Crystal record: Zn3Te2S (Cmc21)

Zn3Te2S was built from ZnO (P63mc) by replacing 33.3% of the O by S in an ordered pattern, then replacing O by Te.

How was it computed?
Structure relaxed by r2SCAN in the program VASP. Also run on that structure: the hybrid HSE06@PBE (GPAW). Relaxed separately: PBEsol (VASP) and the machine-learned potential MACE-MPA-0+D3(BJ).

Computing times, on virtual CPUs of a shared Intel Xeon server
Method | k-points | One run
r2SCAN (VASP) | 4×4×4 | not given
r2SCAN (GPAW) | 4×4×4 | 16 min on 8 CPUs
PBEsol (VASP) | 4×4×4 | not given
mBJ (VASP) | 4×4×4 | not given
HSE06@PBE (GPAW) | 2×2×2 | 2.8 min on 4 CPUs
MACE-MPA-0+D3(BJ) | n/a | under 1 s on 1 CPU
One run is the wall time to compute the 12-atom cell from scratch, at fixed geometry with those k-points, plus any analysis of its bands, orbitals and charges, which differs between methods.

Spin-orbit coupling is left out of the properties listed below, though the crystal holds Te. The formation energy's elemental references include the S8 molecule.

Where are the atoms?
Orthorhombic, Cmc21 (No. 36), with a = 12.445 Å, b = 7.158 Å, c = 6.808 Å
S 4a (0, 0.344, 0.378)
Te 8b (0.3374, 0.330, 0.377)
Zn 4a (0, 0.359, 0.029), 8b (0.1525, 0.183, 0.490)

What does the calculation predict?
Property | r2SCAN | HSE06@PBE | PBEsol | MACE-MPA-0+D3(BJ)
Band gap (eV) | 2.06 | 2.41 | 1.49 | n/a
Formation energy (eV/atom) | −0.674 | n/a | −0.511 | −0.530
Volume per atom (Å³) | 25.27 | n/a | 24.73 | 25.06
Bulk modulus (GPa) | n/a | n/a | n/a | 56
Harmonic-mean electron mass (m_e) | 0.137 | n/a | 0.110 | n/a
Harmonic-mean hole mass (m_e) | 0.39 | n/a | 0.31 | n/a

In r2SCAN the gap is direct; the valence edge is mainly Te p and S p; the conduction edge is mainly Zn s and Te s.

What is known of its stability?
At 0 K, MACE-MPA-0+D3(BJ) finds no imaginary vibration in a supercell of 24 atoms.